Relaxed structures: Cs3RbNa2As2

Films of Cs3RbNa2As2 with (11-20) faces were cut to different thicknesses. Each has the bulk's composition, and bare surfaces. The in-plane lattice was held at the bulk's, and all atoms relaxed.

Cs3RbNa2As2 (P3m1), relaxed in r2SCAN (VASP):
{"group": "P3m1", "cell": {"a": 5.437, "c": 12.359}, "sites": [["As", "1a", 0, 0, 0.3326], ["As", "1b", "1/3", "2/3", 0.8475], ["Cs", "1a", 0, 0, 0.0076], ["Cs", "1a", 0, 0, 0.688], ["Cs", "1b", "1/3", "2/3", 0.4963], ["Na", "1c", "2/3", "1/3", 0.3312], ["Na", "1c", "2/3", "1/3", 0.8474], ["Rb", "1b", "1/3", "2/3", 0.1851]]}

The (11-20) surface of Cs3RbNa2As2 (P3m1), 5.4 Å film, relaxed in r2SCAN (VASP):
16
Lattice="12.3219 0 0 0 9.4298 0 0 0 15.6999" pbc="T T F"
Cs 12.058 4.91 5.984
Cs 6.087 1.37 6.088
Cs 4.053 4.905 6.219
Rb 10.364 1.4 6.413
Na 8.126 6.821 6.572
Na 1.826 8.891 6.62
As 1.83 2.173 7.143
As 8.201 4.105 7.171
As 8.201 8.82 8.529
As 1.83 6.888 8.557
Na 8.126 2.106 9.128
Na 1.826 4.176 9.08
Rb 10.364 6.115 9.287
Cs 4.053 0.19 9.481
Cs 6.087 6.085 9.612
Cs 12.058 0.195 9.715

The (11-20) surface of Cs3RbNa2As2 (P3m1), 5.4 Å film, relaxed in PBEsol (GPAW):
16
Lattice="12.0156 0 0 0 9.3534 0 0 0 15.6999" pbc="T T F"
Cs 11.776 4.852 6.035
Cs 5.891 1.37 6.13
Cs 3.981 4.861 6.236
Rb 10.082 1.387 6.406
Na 7.922 6.831 6.537
Na 1.788 8.762 6.565
As 1.823 2.131 7.131
As 7.975 4.101 7.143
As 1.823 6.808 8.569
As 7.975 8.778 8.557
Na 1.788 4.086 9.135
Na 7.922 2.155 9.163
Rb 10.082 6.063 9.294
Cs 3.981 0.184 9.464
Cs 5.891 6.046 9.57
Cs 11.776 0.175 9.665

The (11-20) surface of Cs3RbNa2As2 (P3m1), 8.1 Å film, relaxed in r2SCAN (VASP):
24
Lattice="12.3219 0 0 0 9.4298 0 0 0 18.3998" pbc="T T F"
Cs 11.839 5.014 5.409
Rb 10.5 1.5 5.837
Cs 6.4 1.5 6.089
Cs 3.609 4.819 6.135
As 1.536 2.011 6.587
As 8.519 4.308 6.624
Na 1.784 8.593 6.95
Na 8.383 7.13 7.136
Cs 11.71 0.317 9.2
Cs 4.045 0.516 9.2
Na 8.356 2.743 9.2
Na 1.634 3.502 9.2
Rb 10.849 5.304 9.2
Cs 5.98 5.807 9.2
As 2.034 6.609 9.2
As 7.884 9.177 9.2
Na 8.383 7.13 11.264
Na 1.784 8.593 11.45
As 1.536 2.011 11.813
As 8.519 4.308 11.776
Cs 6.4 1.5 12.311
Cs 3.609 4.819 12.265
Rb 10.5 1.5 12.563
Cs 11.839 5.014 12.991

The (11-20) surface of Cs3RbNa2As2 (P3m1), 8.1 Å film, relaxed in PBEsol (GPAW):
24
Lattice="12.0156 0 0 0 9.3534 0 0 0 18.3998" pbc="T T F"
Cs 11.603 4.98 5.591
Rb 10.284 1.474 5.751
Cs 6.185 1.437 6.169
Cs 3.617 4.777 6.196
As 1.559 1.996 6.608
As 8.275 4.237 6.641
Na 1.743 8.48 6.877
Na 8.105 7.111 6.956
Cs 11.447 0.36 9.2
Cs 3.887 0.47 9.2
Na 8.21 2.645 9.2
Na 1.535 3.538 9.2
Rb 10.369 5.577 9.2
Cs 5.895 5.737 9.2
As 1.939 6.561 9.2
As 7.69 9.018 9.2
Na 8.105 7.111 11.444
Na 1.743 8.48 11.523
As 1.559 1.996 11.792
As 8.275 4.237 11.758
Cs 6.185 1.437 12.231
Cs 3.617 4.777 12.204
Rb 10.284 1.474 12.649
Cs 11.603 4.98 12.809

The (11-20) surface of Cs3RbNa2As2 (P3m1), 10.8 Å film, relaxed in r2SCAN (VASP):
32
Lattice="12.3219 0 0 0 9.4298 0 0 0 21.0997" pbc="T T F"
Cs 12.012 4.855 5.79
Cs 6.178 1.494 6.136
Cs 3.931 4.771 6.053
Rb 10.335 1.497 6.289
As 1.779 1.857 6.602
Na 8.193 7.254 6.629
Na 1.823 8.461 6.581
As 8.268 4.408 6.687
As 1.851 6.467 8.829
Na 1.766 3.509 8.929
As 8.247 9.221 8.922
Na 8.301 2.85 9.139
Rb 10.176 6.142 9.145
Cs 3.814 0.146 9.25
Cs 12.212 0.112 9.32
Cs 6.204 6.109 9.262
Cs 6.204 1.394 11.838
Cs 12.212 4.827 11.78
Cs 3.814 4.861 11.85
Rb 10.176 1.427 11.955
Na 8.301 7.565 11.961
As 8.247 4.506 12.177
Na 1.766 8.224 12.171
As 1.851 1.752 12.271
As 8.268 9.123 14.413
Na 8.193 2.539 14.47
Na 1.823 3.746 14.518
As 1.779 6.572 14.497
Rb 10.335 6.212 14.81
Cs 3.931 0.056 15.047
Cs 6.178 6.209 14.964
Cs 12.012 0.14 15.309

The (11-20) surface of Cs3RbNa2As2 (P3m1), 10.8 Å film, relaxed in PBEsol (GPAW):
32
Lattice="12.0156 0 0 0 9.3534 0 0 0 21.0997" pbc="T T F"
Cs 11.737 4.786 5.856
Cs 3.894 4.769 6.143
Cs 5.943 1.471 6.21
Rb 10.04 1.471 6.309
As 1.79 1.854 6.619
Na 7.977 7.213 6.599
Na 1.779 8.369 6.565
As 8.026 4.359 6.7
As 1.791 6.428 8.872
As 8.019 9.139 8.939
Na 1.738 3.467 8.972
Rb 9.957 6.105 9.113
Na 8.094 2.837 9.175
Cs 3.73 0.123 9.264
Cs 11.902 0.14 9.306
Cs 6.06 6.063 9.284
Cs 6.06 1.386 11.816
Cs 3.73 4.799 11.836
Cs 11.902 4.817 11.794
Na 8.094 7.514 11.924
Rb 9.957 1.428 11.987
Na 1.738 8.144 12.127
As 1.791 1.751 12.228
As 8.019 4.462 12.16
As 8.026 9.035 14.4
Na 7.977 2.536 14.501
Na 1.779 3.693 14.534
As 1.79 6.53 14.481
Rb 10.04 6.148 14.791
Cs 5.943 6.148 14.89
Cs 3.894 0.092 14.957
Cs 11.737 0.109 15.244

The (11-20) surface of Cs3RbNa2As2 (P3m1), 13.5 Å film, relaxed in r2SCAN (VASP):
40
Lattice="12.3219 0 0 0 9.4298 0 0 0 23.7996" pbc="T T F"
Cs 11.96 4.875 5.795
Cs 6.27 1.548 6.041
Cs 3.821 4.727 6.107
Rb 10.371 1.5 6.313
As 1.705 1.823 6.566
As 8.295 4.46 6.614
Na 8.231 7.308 6.727
Na 1.828 8.407 6.67
Na 1.758 3.371 9.031
As 1.915 6.419 9.007
As 8.201 9.287 9.041
Cs 3.928 0.211 9.136
Na 8.244 2.965 9.102
Cs 6.119 6.131 9.207
Rb 10.172 6.1 9.22
Cs 12.179 0.077 9.315
Cs 6.245 1.49 11.9
Rb 9.988 1.54 11.9
As 1.911 1.69 11.9
As 8.244 4.573 11.9
Cs 3.817 4.715 11.9
Cs 12.31 4.76 11.9
Na 8.24 7.679 11.9
Na 1.973 8.011 11.9
Cs 12.179 0.077 14.485
Cs 6.119 6.131 14.593
Rb 10.172 6.1 14.58
Cs 3.928 0.211 14.664
Na 8.244 2.965 14.698
Na 1.758 3.371 14.769
As 1.915 6.419 14.793
As 8.201 9.287 14.758
Na 8.231 7.308 17.073
Na 1.828 8.407 17.129
As 1.705 1.823 17.234
As 8.295 4.46 17.186
Rb 10.371 1.5 17.486
Cs 3.821 4.727 17.693
Cs 6.27 1.548 17.759
Cs 11.96 4.875 18.004

The (11-20) surface of Cs3RbNa2As2 (P3m1), 13.5 Å film, relaxed in PBEsol (GPAW):
40
Lattice="12.0156 0 0 0 9.3534 0 0 0 23.7996" pbc="T T F"
Cs 11.722 4.818 5.911
Cs 5.971 1.491 6.133
Cs 3.862 4.752 6.197
Rb 10.058 1.499 6.341
As 1.763 1.838 6.577
As 8.005 4.401 6.635
Na 1.814 8.346 6.641
Na 7.991 7.255 6.687
As 1.861 6.375 9.029
Na 8.007 2.926 9.132
Na 1.729 3.341 9.05
As 7.985 9.203 9.053
Cs 3.815 0.188 9.205
Rb 9.905 6.043 9.203
Cs 11.89 0.076 9.287
Cs 5.977 6.108 9.27
Cs 6.114 1.46 11.9
Rb 9.82 1.551 11.9
As 1.813 1.678 11.9
As 8.032 4.53 11.9
Cs 3.73 4.647 11.9
Cs 11.986 4.753 11.9
Na 8.083 7.623 11.9
Na 1.906 7.92 11.9
Cs 11.89 0.076 14.513
Cs 5.977 6.108 14.53
Cs 3.815 0.188 14.595
Rb 9.905 6.043 14.597
Na 8.007 2.926 14.668
Na 1.729 3.341 14.749
As 7.985 9.203 14.747
As 1.861 6.375 14.771
Na 7.991 7.255 17.113
As 1.763 1.838 17.222
As 8.005 4.401 17.165
Na 1.814 8.346 17.159
Rb 10.058 1.499 17.458
Cs 3.862 4.752 17.603
Cs 5.971 1.491 17.667
Cs 11.722 4.818 17.889
